Relaxed structures: Mg3Cd2Zn3O8

In Mg3Cd2Zn3O8, one Zn atom in 6 (site 3 of 3) was replaced by Li, Al or In. All runs used one cell of 32 atoms, in which the atoms and the lattice relaxed.

Li substituting for Zn (site 3 of 3) in Mg3Cd2Zn3O8 (Pm), 1 in 6, relaxed in r2SCAN:
32
Lattice="5.7161 -3.3143 -0.0043 -5.7161 -3.3143 0.0043 0.0081 -3.3143 -10.814" pbc="T T T"
Zn -0.954 -8.286 -10.671
Mg 1.936 -6.627 -10.653
Zn -0.951 -4.971 -10.66
Mg -3.78 -6.63 -10.649
O -0.953 -8.286 -8.711
O -3.821 -6.632 -8.694
O 1.895 -6.625 -8.699
O -0.948 -4.971 -8.706
Mg -0.021 -6.628 -8.096
Zn 2.86 -4.971 -8.099
Mg -0.021 -3.315 -8.096
Zn -2.845 -4.971 -8.048
O 0.026 -6.68 -6.147
O -2.885 -4.971 -6.127
O 2.869 -4.971 -6.128
O 0.026 -3.263 -6.147
Mg 1.923 -6.644 -5.565
Zn 4.797 -4.971 -5.6
Mg 1.923 -3.299 -5.565
Li -0.981 -4.971 -5.539
O -0.941 -4.971 -3.604
O 4.764 -4.971 -3.624
O -3.806 -3.311 -3.587
O 1.91 -3.317 -3.591
Cd -0.011 -6.62 -2.659
Cd -2.836 -4.971 -2.656
Cd -0.011 -3.323 -2.659
Cd 2.864 -4.971 -2.636
O -2.868 -4.971 -0.45
O 0.016 -6.63 -0.447
O 2.85 -4.971 -0.447
O 0.016 -3.313 -0.447

Li substituting for Zn (site 3 of 3) in Mg3Cd2Zn3O8 (Pm), 1 in 6, relaxed in PBEsol:
32
Lattice="5.7037 -3.3165 -0.0036 -5.7037 -3.3165 0.0036 0.0067 -3.3165 -10.8061" pbc="T T T"
Zn -0.952 -8.291 -10.669
Mg 1.938 -6.632 -10.651
Zn -0.949 -4.975 -10.657
Mg -3.766 -6.634 -10.648
O -0.96 -8.291 -8.713
O -3.813 -6.637 -8.686
O 1.89 -6.629 -8.69
O -0.956 -4.975 -8.706
Mg -0.031 -6.633 -8.09
Zn 2.848 -4.975 -8.093
Mg -0.031 -3.317 -8.09
Zn -2.846 -4.975 -8.042
O 0.018 -6.679 -6.137
O -2.874 -4.975 -6.123
O 2.866 -4.975 -6.122
O 0.018 -3.271 -6.137
Mg 1.918 -6.649 -5.56
Zn 4.791 -4.975 -5.597
Mg 1.918 -3.301 -5.56
Li -0.974 -4.975 -5.536
O -0.933 -4.975 -3.598
O 4.76 -4.975 -3.618
O -3.796 -3.314 -3.573
O 1.907 -3.319 -3.577
Cd -2.826 -4.975 -2.651
Cd -0.014 -6.624 -2.65
Cd 2.861 -4.975 -2.633
Cd -0.014 -3.326 -2.65
O -2.856 -4.975 -0.46
O 2.851 -4.975 -0.456
O 0.012 -6.635 -0.449
O 0.012 -3.315 -0.449

Al substituting for Zn (site 3 of 3) in Mg3Cd2Zn3O8 (Pm), 1 in 6, relaxed in r2SCAN:
32
Lattice="5.6971 -3.3051 0.0011 -5.6971 -3.3051 -0.0011 -0.002 -3.3051 -10.8186" pbc="T T T"
Zn -0.958 -8.263 -10.676
Zn -0.956 -4.958 -10.713
Mg -3.773 -6.609 -10.645
Mg 1.925 -6.611 -10.644
O -0.948 -8.263 -8.656
O -0.956 -4.958 -8.701
O -3.824 -6.6 -8.65
O 1.873 -6.62 -8.649
Mg -0.041 -6.599 -8.16
Zn -2.839 -4.958 -8.156
Mg -0.041 -3.316 -8.16
Zn 2.846 -4.958 -8.126
O -0.076 -6.459 -6.154
O 2.836 -4.958 -6.151
O -0.076 -3.456 -6.154
O -2.704 -4.958 -6.115
Mg 1.905 -6.596 -5.551
Al -0.955 -4.958 -5.59
Mg 1.905 -3.32 -5.551
Zn 4.701 -4.958 -5.53
O -0.941 -4.958 -3.839
O -3.796 -3.315 -3.627
O 1.901 -3.295 -3.625
O -0.903 -1.653 -3.626
Cd -0.011 -6.568 -2.622
Cd -2.808 -4.958 -2.631
Cd 2.863 -4.958 -2.623
Cd -0.011 -3.348 -2.622
O 0.025 -6.605 -0.379
O -2.857 -4.958 -0.391
O 2.836 -4.958 -0.388
O 0.025 -3.31 -0.379

Al substituting for Zn (site 3 of 3) in Mg3Cd2Zn3O8 (Pm), 1 in 6, relaxed in PBEsol:
32
Lattice="5.6952 -3.3084 0.0014 -5.6952 -3.3084 -0.0014 -0.0027 -3.3084 -10.7997" pbc="T T T"
Zn -0.954 -8.271 -10.666
Zn -0.952 -4.963 -10.697
Mg -3.764 -6.616 -10.636
Mg 1.931 -6.618 -10.635
O -0.958 -8.271 -8.653
O -0.964 -4.963 -8.69
O -3.823 -6.606 -8.635
O 1.873 -6.627 -8.634
Mg -0.048 -6.608 -8.147
Zn -2.843 -4.963 -8.139
Zn 2.84 -4.963 -8.113
Mg -0.048 -3.317 -8.147
O -0.077 -6.47 -6.135
O -2.709 -4.963 -6.099
O 2.84 -4.963 -6.14
O -0.077 -3.455 -6.135
Al -0.957 -4.963 -5.571
Mg 1.905 -6.603 -5.539
Zn 4.7 -4.963 -5.518
Mg 1.905 -3.322 -5.539
O -0.941 -4.963 -3.809
O -3.794 -3.317 -3.607
O 1.901 -3.3 -3.606
O -0.901 -1.654 -3.613
Cd -0.011 -6.578 -2.615
Cd -2.813 -4.963 -2.626
Cd 2.864 -4.963 -2.618
Cd -0.011 -3.347 -2.615
O 0.023 -6.612 -0.39
O -2.847 -4.963 -0.407
O 2.846 -4.963 -0.4
O 0.023 -3.313 -0.39

In substituting for Zn (site 3 of 3) in Mg3Cd2Zn3O8 (Pm), 1 in 6, relaxed in r2SCAN:
32
Lattice="5.7739 -3.3427 -0.0008 -5.7739 -3.3427 0.0008 0.0015 -3.3427 -10.8531" pbc="T T T"
Zn -0.976 -8.357 -10.733
Mg -3.805 -6.686 -10.696
Mg 1.969 -6.685 -10.697
Zn -0.977 -5.014 -10.699
O -0.972 -8.357 -8.732
O -3.85 -6.687 -8.719
O 1.924 -6.684 -8.72
O -0.964 -5.014 -8.668
Mg -0.009 -6.706 -8.247
Zn -2.902 -5.014 -8.215
Zn 2.897 -5.014 -8.162
Mg -0.009 -3.323 -8.247
O 0.032 -6.73 -6.245
O -2.939 -5.014 -6.192
O 2.873 -5.014 -6.174
O 0.032 -3.299 -6.245
Mg 1.93 -6.678 -5.588
In -0.951 -5.014 -5.568
Zn 4.784 -5.014 -5.578
Mg 1.93 -3.35 -5.588
O 1.907 -6.679 -3.646
O 4.824 -5.014 -3.646
O 1.907 -3.349 -3.646
O -0.953 -5.014 -3.52
Cd 2.888 -5.014 -2.659
Cd 0.017 -6.73 -2.572
Cd -2.945 -5.014 -2.626
Cd 0.017 -3.298 -2.572
O -2.893 -5.014 -0.405
O 2.888 -5.014 -0.403
O 0.026 -6.692 -0.332
O 0.026 -3.336 -0.332

In substituting for Zn (site 3 of 3) in Mg3Cd2Zn3O8 (Pm), 1 in 6, relaxed in PBEsol:
32
Lattice="5.7689 -3.3448 -0.0032 -5.7689 -3.3448 0.0032 0.0061 -3.3448 -10.8348" pbc="T T T"
Zn -0.97 -8.362 -10.725
Mg -3.791 -6.69 -10.684
Mg 1.978 -6.689 -10.687
Zn -0.97 -5.017 -10.691
O -0.978 -8.362 -8.728
O -3.844 -6.691 -8.7
O 1.925 -6.688 -8.703
O -0.969 -5.017 -8.665
Mg -0.016 -6.709 -8.236
Zn -2.898 -5.017 -8.199
Zn 2.895 -5.017 -8.151
Mg -0.016 -3.325 -8.236
O 0.029 -6.737 -6.228
O -2.931 -5.017 -6.179
O 2.879 -5.017 -6.165
O 0.029 -3.297 -6.228
Mg 1.934 -6.681 -5.578
Zn 4.782 -5.017 -5.564
Mg 1.934 -3.353 -5.578
In -0.945 -5.017 -5.542
O 1.91 -6.681 -3.63
O 1.91 -3.353 -3.63
O -0.947 -1.672 -3.627
O -0.948 -5.017 -3.49
Cd 2.888 -5.017 -2.652
Cd 0.022 -6.737 -2.565
Cd -2.944 -5.017 -2.62
Cd 0.022 -3.297 -2.565
O -2.885 -5.017 -0.416
O 2.892 -5.017 -0.417
O 0.023 -6.696 -0.339
O 0.023 -3.339 -0.339
